Relaxed structures from a DFT study of C on Zn's site in ZnTe (F-43m)

They can include metastable forms and reference structures, such as a clean host or a free molecule. Learned potentials proposed many of the starting structures, and made any amorphous part.

A periodic cell (CTe27Zn26, charge +2), relaxed in r2SCAN+rVV10 with forces of up to 0.10 eV/Å left:
54
Lattice="9.1221 0 -9.1221 0 9.1221 -9.1221 9.1221 9.1221 0" pbc="T T T"
Te 10.43 10.437 -16.929
Te 16.908 16.916 -16.91
Te 13.694 13.685 -16.728
Te 10.64 7.607 -13.656
Te 13.684 10.636 -13.681
Te 10.639 13.688 -13.67
Te 16.727 13.686 -13.694
Te 13.683 16.729 -13.684
Te 7.61 10.635 -13.648
Zn 6.082 6.085 -12.161
Zn 12.16 12.162 -12.158
Zn 9.123 9.121 -12.128
Te 10.636 4.588 -10.632
Te 7.594 7.593 -10.645
Te 13.659 7.605 -10.646
Te 4.592 10.635 -10.625
Te 10.645 10.639 -10.646
Te 7.607 13.648 -10.636
Te 13.673 13.682 -10.637
Te 10.46 16.916 -10.454
Te 16.933 10.441 -10.439
Zn 9.122 6.121 -9.121
Zn 6.114 9.121 -9.114
Zn 12.132 9.119 -9.128
Zn 9.123 12.133 -9.121
C 9.12 18.211 -9.124
Zn 6.094 3.035 -9.041
Zn 3.032 6.094 -9.041
Te 7.608 4.588 -7.609
Te 4.584 7.608 -7.599
Te 10.648 7.593 -7.599
Te 7.599 10.639 -7.598
Te 13.65 10.633 -7.617
Te 10.636 13.647 -7.607
Zn 6.081 0.094 -6.081
Zn 9.036 3.046 -6.078
Zn 3.055 3.053 -6.073
Zn 0.079 6.098 -6.094
Zn 6.069 6.075 -6.07
Zn 12.163 6.085 -6.081
Zn 3.022 9.059 -6.095
Zn 9.121 9.12 -6.113
Zn 6.086 12.162 -6.083
Te 4.56 4.555 -4.56
Te 7.602 7.604 -4.589
Te 10.634 10.634 -4.596
Zn 3.051 6.075 -3.051
Zn 3.044 0.095 -3.04
Zn 0.089 3.045 -3.04
Zn 6.068 3.054 -3.046
Zn 9.047 6.104 -3.02
Zn 6.105 9.059 -3.022
Zn 3.03 3.036 -0.075
Zn 6.095 6.098 -0.076

A periodic cell (CTe27Zn26), relaxed in r2SCAN+rVV10 with forces of up to 0.12 eV/Å left:
54
Lattice="9.1221 0 -9.1221 0 9.1221 -9.1221 9.1221 9.1221 0" pbc="T T T"
Zn 15.226 15.239 -18.209
Te 10.46 10.499 -16.911
Te 16.768 16.84 -16.759
Te 13.659 13.654 -16.738
Zn 15.189 12.169 -15.19
Zn 12.162 15.194 -15.205
Zn 18.213 15.238 -15.218
Te 10.629 7.602 -13.684
Te 7.59 10.644 -13.674
Te 13.679 10.604 -13.687
Te 10.631 13.653 -13.708
Te 16.731 13.66 -13.663
Te 13.683 16.707 -13.683
Zn 6.084 6.076 -12.159
Zn 12.172 6.103 -12.165
Zn 3.05 9.125 -12.165
Zn 9.122 9.135 -12.157
Zn 12.176 12.168 -12.176
Zn 15.26 9.128 -12.105
Zn 9.164 15.239 -12.137
Te 4.574 10.646 -10.653
Te 10.642 4.574 -10.646
Te 7.599 7.602 -10.644
Te 13.688 7.604 -10.627
Te 10.643 10.649 -10.643
Te 7.616 13.71 -10.629
Te 13.703 13.66 -10.634
Te 10.615 16.84 -10.591
Te 16.89 10.528 -10.47
Zn 6.116 3.011 -9.102
Zn 9.122 6.096 -9.12
Zn 6.087 9.136 -9.12
Zn 12.159 9.134 -9.119
Zn 9.125 12.175 -9.117
Zn 12.15 15.236 -9.147
C 9.111 18.175 -9.133
Te 7.596 4.574 -7.6
Te 4.562 7.602 -7.612
Te 10.643 7.601 -7.599
Te 7.602 10.649 -7.597
Te 13.672 10.645 -7.592
Te 10.634 13.709 -7.608
Zn 6.075 0.002 -6.076
Zn 9.096 3.002 -6.125
Zn 3.032 3.07 -6.086
Zn 6.08 6.103 -6.068
Zn 2.982 9.12 -6.139
Zn 9.125 9.134 -6.081
Te 4.562 4.567 -4.559
Te 7.619 7.603 -4.551
Te 10.652 10.643 -4.566
Zn 0.018 3.009 -3.003
Zn 6.096 3.074 -3.028
Zn 2.997 3.004 -0.026

A periodic cell (CTe27Zn26, charge -4), relaxed in r2SCAN+rVV10 with forces of up to 0.12 eV/Å left:
54
Lattice="9.1221 0 -9.1221 0 9.1221 -9.1221 9.1221 9.1221 0" pbc="T T T"
Te 16.716 16.811 -16.777
Te 13.52 13.688 -16.632
Zn 9.576 11.669 -15.282
Zn 11.316 9.963 -15.167
Zn 18.061 15.301 -15.155
Zn 15.173 18.141 -15.153
Zn 15.105 12.187 -15.143
Zn 12.105 15.265 -14.986
Te 10.572 7.697 -13.726
Te 7.573 10.648 -13.694
Te 13.558 10.609 -13.721
Te 10.517 13.653 -13.647
Te 16.615 13.707 -13.61
Te 13.57 16.889 -13.524
Zn 12.115 6.176 -12.219
Zn 12.176 12.248 -12.159
Zn 9.036 9.125 -12.128
Zn 15.189 9.264 -12.144
Zn 18.14 12.117 -12.107
Zn 9.029 15.199 -12.071
Zn 15.064 15.259 -12.1
Te 10.931 16.272 -10.784
Te 10.682 4.547 -10.694
Te 7.607 7.542 -10.565
Te 13.636 7.637 -10.633
Te 16.845 10.462 -10.583
Te 10.587 10.681 -10.616
Te 4.866 10.831 -10.565
Te 13.722 13.61 -10.524
Te 7.516 13.752 -10.529
Zn 15.342 12.034 -9.221
Zn 9.146 5.965 -9.075
Zn 12.129 9.175 -9.079
Zn 3.006 12.03 -9.081
Zn 9.091 12.223 -9.064
Zn 15.09 6.15 -8.954
Zn 6.081 9.055 -9.038
Zn 3.152 6.051 -8.915
Te 1.47 9.985 -8.623
Te 10.618 7.593 -7.563
Te 13.699 10.652 -7.578
Te 7.797 4.311 -7.542
Te 4.61 7.615 -7.464
Te 7.585 10.659 -7.527
Te 10.57 13.746 -7.509
Zn 6.242 6.016 -6.226
Zn 3.05 3.107 -6.126
Zn 9.128 9.135 -6.006
Te 4.586 4.636 -4.602
Te 10.626 10.781 -4.638
Te 7.58 7.592 -4.529
Zn 6.186 3.169 -3.111
Zn 2.934 0.568 -2.71
C 1.475 0.105 -1.505

A periodic cell (CTe27Zn26, charge -3, net moment 1 μB), relaxed in r2SCAN+rVV10 with forces of up to 0.17 eV/Å left:
54
Lattice="9.1221 0 -9.1221 0 9.1221 -9.1221 9.1221 9.1221 0" pbc="T T T"
Te 10.697 10.156 -17.699
Te 13.584 13.719 -16.712
Te 16.626 16.879 -16.663
Zn 9.511 11.751 -15.17
Zn 15.111 12.193 -15.191
Zn 18.101 15.304 -15.223
Zn 11.236 10.03 -15.093
Zn 15.069 18.152 -15.062
Te 10.56 7.731 -13.766
Te 13.55 10.608 -13.795
Te 7.53 10.65 -13.676
Te 16.638 13.716 -13.678
Te 10.61 13.711 -13.637
Te 13.508 16.775 -13.466
Zn 12.129 6.23 -12.27
Zn 15.15 9.24 -12.209
Zn 12.199 12.203 -12.177
Zn 6.018 6.099 -12.102
Zn 9.027 9.128 -12.141
Zn 18.123 12.157 -12.134
Te 10.663 4.614 -10.759
Te 13.655 7.644 -10.656
Te 16.778 10.49 -10.661
Te 7.595 7.558 -10.57
Te 10.6 10.677 -10.646
Te 4.817 10.818 -10.643
Te 13.741 13.59 -10.569
Te 7.576 13.755 -10.592
C 1.963 9 -10.344
Te 10.21 16.264 -10.069
Zn 6.244 2.932 -9.145
Zn 9.153 5.995 -9.092
Zn 6.034 9.076 -9.066
Zn 12.148 9.179 -9.116
Zn 9.106 12.215 -9.08
Zn 3.152 5.962 -8.999
Zn 15.184 6.186 -9.011
Te 10.625 7.62 -7.588
Te 13.689 10.643 -7.566
Te 7.575 10.66 -7.571
Te 7.819 4.337 -7.534
Te 4.562 7.583 -7.536
Te 10.615 13.639 -7.455
Zn 6.204 6.031 -6.256
Zn 3.061 3.03 -6.023
Zn 12.124 6.131 -5.991
Zn 9.114 9.161 -6.037
Te 4.588 4.648 -4.608
Te 7.576 7.601 -4.572
Te 10.629 10.685 -4.532
Zn 6.173 3.193 -3.103
Zn 9.146 6.146 -3.053
Zn 3.022 0.272 -2.796
Zn 3.071 3.049 -0.098

A periodic cell (CTe27Zn26, charge -1, net moment 1 μB), relaxed in r2SCAN+rVV10 with forces of up to 0.13 eV/Å left:
54
Lattice="9.1221 0 -9.1221 0 9.1221 -9.1221 9.1221 9.1221 0" pbc="T T T"
Zn 12.124 12.12 -18.128
Te 10.53 10.541 -16.835
Te 16.722 16.819 -16.81
Te 13.688 13.678 -16.693
Zn 12.117 9.245 -15.251
Zn 9.088 6.167 -15.229
Zn 6.125 9.134 -15.169
Zn 9.245 12.125 -15.238
Zn 15.225 12.201 -15.158
Zn 12.205 15.223 -15.16
Te 10.646 7.638 -13.691
Te 7.626 10.688 -13.667
Te 13.693 10.657 -13.67
Te 10.675 13.684 -13.671
Te 16.775 13.678 -13.633
Te 13.735 16.73 -13.638
Zn 12.14 6.11 -12.152
Zn 9.137 9.161 -12.154
Zn 9.173 15.246 -12.161
Zn 6.13 6.084 -12.12
Zn 3.08 9.123 -12.117
Zn 15.221 9.168 -12.137
Zn 12.209 12.203 -12.138
Te 10.666 4.548 -10.61
Te 7.636 7.623 -10.609
Te 13.677 7.613 -10.637
Te 4.579 10.683 -10.618
Te 10.658 10.675 -10.621
Te 7.613 13.738 -10.631
Te 13.74 13.679 -10.594
Te 10.573 16.819 -10.626
Te 16.83 10.459 -10.522
Zn 3.028 6.163 -9.157
Zn 6.157 2.992 -9.088
Zn 9.146 6.08 -9.096
Zn 15.189 6.112 -9.08
Zn 12.175 9.146 -9.104
Zn 6.092 9.159 -9.104
Zn 9.127 12.216 -9.114
Te 7.635 4.552 -7.569
Te 4.558 7.636 -7.593
Te 10.667 7.606 -7.574
Te 7.624 10.673 -7.582
Te 13.688 10.651 -7.565
Te 10.645 13.736 -7.601
Zn 3.038 3.091 -6.078
Zn 6.092 6.112 -6.095
Zn 9.137 9.144 -6.061
Te 4.566 4.592 -4.551
Te 7.606 7.613 -4.556
Te 10.68 10.644 -4.549
Zn 0.028 2.981 -2.965
Zn 6.102 3.088 -3.018
C 8.46 8.404 -0.65

A periodic cell (CTe27Zn26, charge +1, net moment 1 μB), relaxed in r2SCAN+rVV10 with forces of up to 0.15 eV/Å left:
54
Lattice="9.1221 0 -9.1221 0 9.1221 -9.1221 9.1221 9.1221 0" pbc="T T T"
Te 10.457 10.48 -16.91
Te 16.845 16.879 -16.842
Te 13.677 13.673 -16.731
Zn 15.2 12.168 -15.199
Zn 12.164 15.204 -15.202
Te 10.637 7.602 -13.673
Te 7.602 10.637 -13.662
Te 13.682 10.625 -13.684
Te 10.637 13.674 -13.686
Te 16.729 13.675 -13.68
Te 13.684 16.72 -13.683
Zn 6.083 6.082 -12.161
Zn 12.169 12.168 -12.164
Zn 9.126 9.126 -12.144
Te 10.638 4.577 -10.639
Te 7.598 7.598 -10.644
Te 13.675 7.602 -10.639
Te 4.58 10.636 -10.638
Te 10.645 10.644 -10.645
Te 7.61 13.678 -10.633
Te 13.688 13.674 -10.635
Te 16.903 10.493 -10.462
Te 10.53 16.878 -10.515
Zn 6.104 3.021 -9.071
Zn 3.022 6.108 -9.097
Zn 9.122 6.106 -9.12
Zn 6.099 9.126 -9.116
Zn 12.147 9.124 -9.126
Zn 9.122 12.152 -9.121
C 9.118 18.212 -9.125
Te 7.604 4.577 -7.604
Te 4.571 7.603 -7.604
Te 10.645 7.597 -7.599
Te 7.599 10.643 -7.598
Te 13.663 10.636 -7.605
Te 10.633 13.675 -7.609
Zn 6.09 0.042 -6.088
Zn 9.069 3.024 -6.099
Zn 3.042 3.057 -6.081
Zn 0.022 6.11 -6.103
Zn 6.073 6.085 -6.068
Zn 3.005 9.09 -6.114
Zn 9.12 9.124 -6.096
Te 4.56 4.556 -4.561
Te 7.607 7.601 -4.568
Te 10.64 10.636 -4.58
Zn 3.034 0.041 -3.031
Zn 0.051 3.024 -3.021
Zn 6.081 3.06 -3.037
Zn 3.051 6.085 -3.048
Zn 9.105 6.114 -3.013
Zn 6.119 9.097 -3.004
Zn 3.017 3.021 -0.051
Zn 6.105 6.112 -0.019

A periodic cell (CTe27Zn26, charge -1, net moment 1 μB), relaxed in r2SCAN+rVV10 with forces of up to 0.20 eV/Å left:
54
Lattice="9.1221 0 -9.1221 0 9.1221 -9.1221 9.1221 9.1221 0" pbc="T T T"
Zn 15.198 15.265 -18.175
Te 10.549 10.497 -16.819
Te 13.636 13.643 -16.749
Te 16.692 16.79 -16.656
Zn 12.129 9.15 -15.22
Zn 15.177 12.187 -15.183
Zn 18.186 15.242 -15.189
Te 10.631 7.603 -13.671
Te 7.566 10.646 -13.674
Te 13.669 10.623 -13.684
Te 10.598 13.649 -13.716
Te 16.716 13.669 -13.667
Te 13.646 16.696 -13.7
Zn 9.106 9.144 -12.156
Zn 12.159 12.18 -12.186
Zn 15.185 15.204 -12.169
Zn 12.16 6.11 -12.132
Zn 15.26 9.225 -12.093
Zn 18.139 12.109 -12.095
Zn 9.178 15.269 -12.133
Te 10.616 4.549 -10.658
Te 4.565 10.643 -10.661
Te 7.584 7.599 -10.639
Te 13.687 7.627 -10.632
Te 10.629 10.658 -10.637
Te 7.61 13.744 -10.612
Te 13.684 13.661 -10.649
Te 10.707 16.793 -10.636
Te 16.841 10.524 -10.512
Zn 3.058 6.109 -9.158
Zn 15.255 12.105 -9.217
Zn 9.116 6.078 -9.117
Zn 6.068 9.142 -9.107
Zn 12.161 9.151 -9.106
Zn 9.122 12.207 -9.104
C 0.44 8.571 -8.672
Te 7.577 4.542 -7.619
Te 4.559 7.598 -7.588
Te 10.624 7.609 -7.603
Te 7.596 10.659 -7.594
Te 13.669 10.68 -7.6
Te 10.632 13.739 -7.594
Zn 9.1 2.979 -6.146
Zn 3.024 3.084 -6.078
Zn 6.107 6.1 -6.067
Zn 12.132 6.057 -6.103
Zn 9.118 9.148 -6.058
Zn 15.138 9.126 -6.063
Te 10.631 10.679 -4.556
Te 4.561 4.58 -4.546
Te 7.6 7.618 -4.537
Zn 12.166 9.126 -3.082
Zn 6.103 3.097 -3.009
Zn 2.975 2.983 -0.021

A periodic cell (CTe27Zn26, charge -2, net moment 2 μB), relaxed in r2SCAN+rVV10 with forces of up to 0.17 eV/Å left:
54
Lattice="9.1221 0 -9.1221 0 9.1221 -9.1221 9.1221 9.1221 0" pbc="T T T"
Zn 12.05 12.058 -18.175
Te 17.232 16.273 -17.219
Te 10.455 10.495 -16.855
Te 13.654 13.616 -16.746
C 16.501 18.034 -16.556
Zn 12.084 9.223 -15.297
Zn 9.209 12.131 -15.265
Zn 12.219 15.234 -15.226
Te 13.824 16.776 -13.831
Te 10.628 7.598 -13.712
Te 13.684 10.601 -13.698
Te 16.738 13.62 -13.659
Te 10.683 13.701 -13.733
Te 7.634 10.765 -13.604
Zn 9.12 9.146 -12.191
Zn 12.201 12.193 -12.206
Zn 15.224 15.239 -12.221
Zn 9.246 15.266 -12.15
Zn 12.246 18.147 -12.244
Zn 12.149 6.133 -12.131
Zn 15.291 9.229 -12.092
Zn 18.166 12.063 -12.05
Te 7.61 7.61 -10.655
Te 4.537 10.641 -10.663
Te 10.678 10.641 -10.676
Te 7.642 13.646 -10.726
Te 13.718 13.708 -10.691
Te 10.692 16.834 -10.691
Te 10.638 4.549 -10.642
Te 13.726 7.603 -10.616
Te 16.828 10.512 -10.458
Zn 9.15 12.173 -9.152
Zn 15.255 12.153 -9.202
Zn 6.066 15.085 -9.155
Zn 12.15 15.27 -9.242
Zn 9.122 6.077 -9.118
Zn 6.064 9.144 -9.139
Zn 12.203 9.152 -9.111
Te 7.595 4.569 -7.591
Te 4.546 7.612 -7.622
Te 10.656 7.615 -7.612
Te 7.62 10.643 -7.622
Te 13.591 10.791 -7.627
Te 10.712 13.655 -7.646
Zn 6.091 0.302 -6.109
Zn 6.09 6.137 -6.084
Zn 9.142 9.147 -6.061
Zn 6.075 12.153 -6.08
Zn 3.001 3.085 -6.04
Zn 9.16 15.091 -6.049
Te 4.549 4.607 -4.548
Te 7.621 7.615 -4.545
Te 10.658 10.645 -4.532
Zn 6.047 3.069 -3.018

A periodic cell (CTe27Zn26, charge -3, net moment 1 μB), relaxed in r2SCAN+rVV10 with forces of up to 0.15 eV/Å left:
54
Lattice="9.1221 0 -9.1221 0 9.1221 -9.1221 9.1221 9.1221 0" pbc="T T T"
Zn 12.132 12.167 -18.153
Te 10.486 10.598 -16.841
Te 13.677 13.694 -16.674
Te 16.691 16.819 -16.647
Zn 12.011 9.219 -15.265
Zn 15.23 12.276 -15.079
Zn 17.942 15.179 -15.096
Te 10.566 7.584 -13.697
Te 7.566 10.688 -13.689
Te 13.593 10.653 -13.707
Te 10.591 13.723 -13.69
Te 13.69 16.698 -13.656
Te 16.836 13.491 -13.454
Zn 9.081 9.14 -12.178
Zn 12.12 12.202 -12.167
Zn 15.268 15.14 -12.232
Zn 12.047 6.026 -12.147
Zn 15.135 9.208 -12.133
Te 10.548 4.397 -10.679
Te 13.594 7.556 -10.655
Te 4.665 10.802 -10.652
Te 13.605 13.762 -10.664
Te 7.576 7.6 -10.633
Te 10.585 10.674 -10.634
Te 7.566 13.765 -10.605
Te 16.537 10.46 -10.39
Te 10.097 16.635 -10.159
Zn 9.112 6.004 -9.164
Zn 15.134 12.221 -9.175
Zn 12.044 15.264 -9.171
Zn 12.14 9.143 -9.127
Zn 6.063 9.199 -9.143
Zn 9.073 12.222 -9.085
Zn 15.189 6.202 -8.998
Te 7.53 4.594 -7.589
Te 10.604 7.576 -7.635
Te 4.487 7.671 -7.646
Te 7.569 10.673 -7.563
Te 13.625 10.688 -7.603
Te 10.549 13.767 -7.567
Zn 12.128 12.272 -6.158
Zn 9.143 3.029 -6.14
Zn 12.153 6.114 -6.075
Zn 6.052 6.215 -6.096
Zn 15.14 9.114 -6.073
Zn 9.167 9.186 -6.071
Te 10.673 10.763 -4.688
Te 4.552 4.633 -4.591
Te 7.591 7.677 -4.537
Zn 3.196 0.135 -3.176
Zn 6.13 3.168 -3.05
Zn 9.135 6.146 -3.004
Zn 0.716 1.745 -2.01
C 10.902 9.213 -1.88

A periodic cell (CTe27Zn26, charge -2, net moment 2 μB), relaxed in r2SCAN+rVV10 with forces of up to 0.28 eV/Å left:
54
Lattice="9.1221 0 -9.1221 0 9.1221 -9.1221 9.1221 9.1221 0" pbc="T T T"
Zn 12.141 12.181 -18.108
Te 10.501 10.597 -16.818
Te 13.686 13.71 -16.654
Te 16.757 16.756 -16.712
Zn 12.023 9.243 -15.216
Zn 15.235 12.288 -15.067
Zn 17.985 15.154 -15.099
Te 10.581 7.571 -13.703
Te 7.587 10.661 -13.71
Te 13.61 10.68 -13.678
Te 10.59 13.744 -13.678
Te 13.691 16.753 -13.684
Te 16.82 13.526 -13.441
Zn 12.057 6.022 -12.159
Zn 9.094 9.12 -12.184
Zn 12.112 12.216 -12.154
Zn 15.237 15.181 -12.236
Zn 15.128 9.224 -12.111
Te 13.595 7.546 -10.659
Te 13.599 13.787 -10.658
Te 10.571 4.411 -10.648
Te 7.576 7.601 -10.637
Te 4.621 10.738 -10.623
Te 10.591 10.661 -10.646
Te 7.542 13.707 -10.625
Te 16.535 10.461 -10.359
Te 10.235 16.616 -10.257
Zn 9.086 6.008 -9.155
Zn 15.123 12.24 -9.178
Zn 12.134 9.128 -9.138
Zn 6.087 9.174 -9.126
Zn 9.091 12.198 -9.103
Zn 3.026 6.139 -9.048
Zn 15.183 6.169 -9.03
Te 7.534 4.581 -7.582
Te 10.594 7.575 -7.643
Te 4.526 7.693 -7.575
Te 7.559 10.69 -7.568
Te 13.624 10.674 -7.619
Te 10.568 13.744 -7.58
Zn 12.138 12.237 -6.157
Zn 9.16 3.042 -6.132
Zn 12.145 6.138 -6.071
Zn 6.065 6.168 -6.071
Zn 15.207 9.124 -6.15
Zn 9.132 9.161 -6.108
Te 10.617 10.75 -4.699
Te 4.542 4.591 -4.584
Te 7.567 7.694 -4.539
Zn 3.131 0.177 -3.194
Zn 6.099 3.083 -3.074
Zn 9.043 6.119 -3.043
Zn 0.64 1.893 -2.054
C 1.665 0.201 -1.851

A periodic cell (CTe27Zn26, charge -4), relaxed in r2SCAN+rVV10 with forces of up to 0.19 eV/Å left:
54
Lattice="9.1221 0 -9.1221 0 9.1221 -9.1221 9.1221 9.1221 0" pbc="T T T"
Zn 15.167 15.284 -18.094
Te 10.463 10.543 -16.836
Te 13.613 13.621 -16.742
Te 16.664 16.807 -16.642
Zn 12.03 9.235 -15.25
Zn 9.187 12.117 -15.251
Zn 15.202 12.289 -15.114
Zn 17.957 15.185 -15.106
Te 10.579 7.585 -13.689
Te 7.565 10.698 -13.685
Te 13.616 10.653 -13.68
Te 10.593 13.733 -13.687
Te 13.673 16.688 -13.697
Te 16.807 13.501 -13.482
Zn 9.078 9.144 -12.181
Zn 12.133 12.224 -12.169
Zn 15.251 15.159 -12.249
Zn 12.048 6.013 -12.129
Zn 15.167 9.215 -12.094
Zn 9.177 15.281 -12.066
Te 10.518 4.382 -10.711
Te 4.663 10.744 -10.724
Te 13.608 13.787 -10.653
Te 7.575 7.599 -10.634
Te 13.596 7.556 -10.641
Te 10.587 10.686 -10.634
Te 7.556 13.764 -10.59
Te 16.535 10.499 -10.355
Te 10.117 16.681 -10.15
Zn 9.128 5.997 -9.172
Zn 6.054 9.217 -9.154
Zn 15.132 12.263 -9.158
Zn 12.04 15.321 -9.181
Zn 12.143 9.155 -9.12
Zn 2.954 12.018 -9.146
Zn 9.069 12.237 -9.079
Te 7.559 4.603 -7.561
Te 10.596 7.589 -7.635
Te 4.511 7.681 -7.629
Te 7.568 10.676 -7.571
Te 13.615 10.723 -7.603
Te 10.55 13.793 -7.583
Zn 2.994 3.195 -6.171
Zn 12.155 6.078 -6.117
Zn 6.087 6.238 -6.072
Zn 15.129 9.138 -6.077
Zn 9.174 9.22 -6.053
Te 10.712 10.782 -4.705
Te 4.571 4.647 -4.588
Te 7.628 7.696 -4.509
Zn 12.212 9.145 -3.175
Zn 6.136 3.163 -3.019
Zn 0.689 1.635 -2.098
C 1.854 0.15 -1.728

A periodic cell (CTe64Zn63, charge +2), relaxed in r2SCAN+rVV10:
128
Lattice="-12.1628 0 12.1628 0 12.1628 12.1628 -12.1628 12.1628 0" pbc="T T T"
Zn -3.02 3.023 0.074
Zn -9.145 9.144 0.079
Zn -3.031 0.089 3.031
Zn -0.084 3.032 3.032
Zn -12.085 9.146 3.017
Zn -9.151 12.092 3.016
Zn -6.097 3.06 3.055
Zn -9.103 6.065 3.057
Zn -3.059 6.099 3.058
Zn -6.067 9.107 3.059
Te -4.563 4.56 4.563
Te -7.6 7.597 4.564
Te -10.64 10.641 4.589
Te -13.68 13.682 4.595
Zn -6.081 0 6.082
Zn -9.103 3.061 6.061
Zn -3.059 3.062 6.101
Zn -12.162 6.088 6.078
Zn -6.081 6.081 6.082
Zn -15.198 9.13 6.084
Zn -9.104 9.106 6.098
Zn -3.059 9.106 6.065
Zn -12.159 12.163 6.12
Zn -9.126 15.202 6.087
Te -7.6 4.56 7.601
Te -10.649 7.6 7.604
Te -4.562 7.597 7.601
Te -13.687 10.638 7.608
Te -7.601 10.65 7.603
Te -16.724 13.675 7.604
Te -10.636 13.687 7.609
Te -13.673 16.723 7.604
Zn -9.131 0.089 9.132
Zn -12.079 3.03 9.133
Zn -6.065 3.061 9.107
Zn -15.198 6.088 9.127
Zn -9.104 6.098 9.106
Zn -3.059 6.065 9.106
Zn -18.24 9.13 9.128
Zn -12.159 9.13 9.127
Zn -6.096 9.107 9.104
Zn -0.077 9.147 9.147
Zn -3.011 12.092 9.148
Zn -15.2 12.168 9.128
Zn -9.127 12.16 9.127
Zn -12.167 15.199 9.129
Zn -6.084 15.203 9.127
Zn -9.127 18.243 9.127
Te -10.644 4.586 10.647
Te -13.687 7.608 10.639
Te -16.719 10.638 10.641
Te -10.643 10.643 10.644
Te -4.585 10.643 10.639
Te -19.736 13.683 10.65
Te -13.681 13.679 10.645
Te -7.606 13.687 10.637
Te -10.637 16.716 10.639
Te -13.682 19.733 10.643
Te -7.601 7.601 10.65
Te -16.723 16.722 10.653
Zn -9.143 3.022 12.09
Zn -3.017 9.146 12.085
Zn -18.244 6.087 12.161
Zn -12.162 6.123 12.163
Zn -6.081 6.087 12.166
Zn -15.199 9.13 12.167
Zn -9.126 9.13 12.159
Zn -18.208 12.164 12.169
Zn -12.163 12.164 12.163
Zn -6.118 12.163 12.158
Zn -15.198 15.199 12.16
Zn -9.127 15.199 12.166
Zn -12.163 18.208 12.163
C -12.163 24.311 12.163
Te -23.012 13.486 13.483
Te -13.49 23.005 13.493
Te -13.681 4.587 13.68
Te -16.723 7.601 13.677
Te -10.637 7.607 13.688
Te -19.74 10.643 13.687
Te -13.681 10.643 13.683
Te -7.605 10.638 13.686
Te -16.718 13.687 13.69
Te -10.643 13.679 13.682
Te -4.588 13.683 13.677
Te -19.8 16.687 13.681
Te -13.687 16.716 13.688
Te -7.601 16.722 13.673
Te -10.642 19.733 13.684
Te -16.68 19.806 13.68
Zn -9.126 6.088 15.2
Zn -12.166 9.129 15.199
Zn -6.084 9.13 15.199
Zn -15.199 12.161 15.199
Zn -9.125 12.169 15.198
Zn -18.241 15.203 15.199
Zn -12.159 15.2 15.197
Zn -15.199 18.242 15.198
Te -13.675 7.601 16.724
Te -16.724 10.65 16.724
Te -10.637 10.638 16.718
Te -19.806 13.679 16.684
Te -13.688 13.687 16.718
Te -7.599 13.675 16.723
Te -22.808 16.688 16.692
Te -16.725 16.726 16.725
Te -10.65 16.722 16.722
Te -19.764 19.766 16.725
Te -13.679 19.806 16.68
Te -16.686 22.808 16.687
Zn -12.162 6.089 18.248
Zn -9.126 9.13 18.242
Zn -18.244 12.166 18.244
Zn -12.166 12.163 18.205
Zn -15.199 15.203 18.24
Zn -18.243 18.252 18.246
Te -13.684 10.642 19.737
Te -10.644 13.682 19.732
Te -16.682 13.679 19.805
Te -19.763 16.725 19.765
Te -13.679 16.689 19.799
Te -22.808 19.806 19.81
Te -16.722 19.767 19.766
Te -19.8 22.808 19.803
Te -16.687 16.688 22.809
Te -19.807 19.806 22.809
Te -13.476 13.487 23.007
Te -22.995 23.005 22.999
